Relaxed structures: WMoO6

In a sheet of WMoO6, every Mo atom was replaced by Cr, Se or Re. Each began in the structure of WMoO6, and the atoms and the in-plane lattice relaxed within its symmetry.

A sheet of WSeO6, unstable to distortion according to a learned potential, relaxed in PBEsol (VASP):
8
Lattice="3.631 0 0 0 3.7525 0 0 0 19.0984" pbc="T T F"
O 1.816 3.627 6.19
Se 1.816 3.467 7.785
O 1.816 1.891 8.416
O 0 0.046 8.463
O 1.816 0.072 10.613
O 0 1.963 10.837
W 0 0.101 11.148
O 0 0.092 12.848
